Relaxed structures: WTiO4

In WTiO4, every Ti atom was replaced by V, Mo or Hf. Each began in the structure of WTiO4, and the atoms and the lattice relaxed within its symmetry.

WVO4 (Cmmm), spin-polarized, not the ground state, relaxed in PBEsol (VASP):
{"group": "Cmmm", "cell": {"a": 6.61, "b": 6.782, "c": 2.791}, "sites": [["O", "4g", 0.2066, 0, 0], ["O", "4j", 0, 0.2862, 0.5], ["V", "2d", 0, 0, 0.5], ["W", "2b", 0, 0.5, 0]]}
